Relaxed structures: SrMg4S5

In SrMg4S5, a fraction x of the S atoms was replaced by O. Every composition used one cell of 10 atoms with 5 of these sites, and the atoms and the lattice relaxed.

SrMg4S3O2 (Cm), unstable to distortion according to a learned potential, relaxed in PBEsol:
{"group": "Cm", "cell": {"a": 12.105, "b": 3.473, "c": 8.552, "beta": 116.53}, "sites": [["Mg", "2a", 0.102, 0.5, 0.3927], ["Mg", "2a", 0.2007, 0, 0.8289], ["Mg", "2a", 0.2807, 0.5, 0.1946], ["Mg", "2a", 0.3553, 0, 0.5305], ["O", "2a", 0.1473, 0.5, 0.9417], ["O", "2a", 0.2028, 0, 0.2977], ["S", "2a", 0.0012, 0, 0.5221], ["S", "2a", 0.286, 0.5, 0.6822], ["S", "2a", 0.4015, 0, 0.1234], ["Sr", "2a", 0.0224, 0, 0.9862]]}

SrMg4S2O3 (Cm), relaxed in PBEsol:
{"group": "Cm", "cell": {"a": 13.244, "b": 3.556, "c": 9.049, "beta": 131.84}, "sites": [["Mg", "2a", 0.1834, 0, 0.5486], ["Mg", "2a", 0.2278, 0.5, 0.8709], ["Mg", "2a", 0.3462, 0.5, 0.4669], ["Mg", "2a", 0.4284, 0, 0.2155], ["O", "2a", 0.018, 0, 0.2564], ["O", "2a", 0.2782, 0.5, 0.6005], ["O", "2a", 0.3143, 0, 0.9016], ["S", "2a", 0.0029, 0.5, 0.5605], ["S", "2a", 0.2112, 0.5, 0.1169], ["Sr", "2a", 0.4897, 0.5, 0.9624]]}

SrMg4SO4 (C2/m), relaxed in PBEsol:
{"group": "C2/m", "cell": {"a": 11.225, "b": 3.232, "c": 7.862, "beta": 115.67}, "sites": [["Mg", "4i", 0.1349, 0.5, 0.4226], ["Mg", "4i", 0.2045, 0, 0.8235], ["O", "4i", 0.1305, 0.5, 0.9192], ["O", "4i", 0.2042, 0, 0.3168], ["S", "2c", 0, 0, 0.5], ["Sr", "2a", 0, 0, 0]]}

SrMg4O5 (C2/m), relaxed in PBEsol:
{"group": "C2/m", "cell": {"a": 10.2, "b": 3.075, "c": 7.965, "beta": 116.85}, "sites": [["Mg", "4i", 0.1034, 0.5, 0.4078], ["Mg", "4i", 0.1773, 0, 0.7587], ["O", "2c", 0, 0, 0.5], ["O", "4i", 0.0967, 0.5, 0.8521], ["O", "4i", 0.2115, 0, 0.3221], ["Sr", "2a", 0, 0, 0]]}
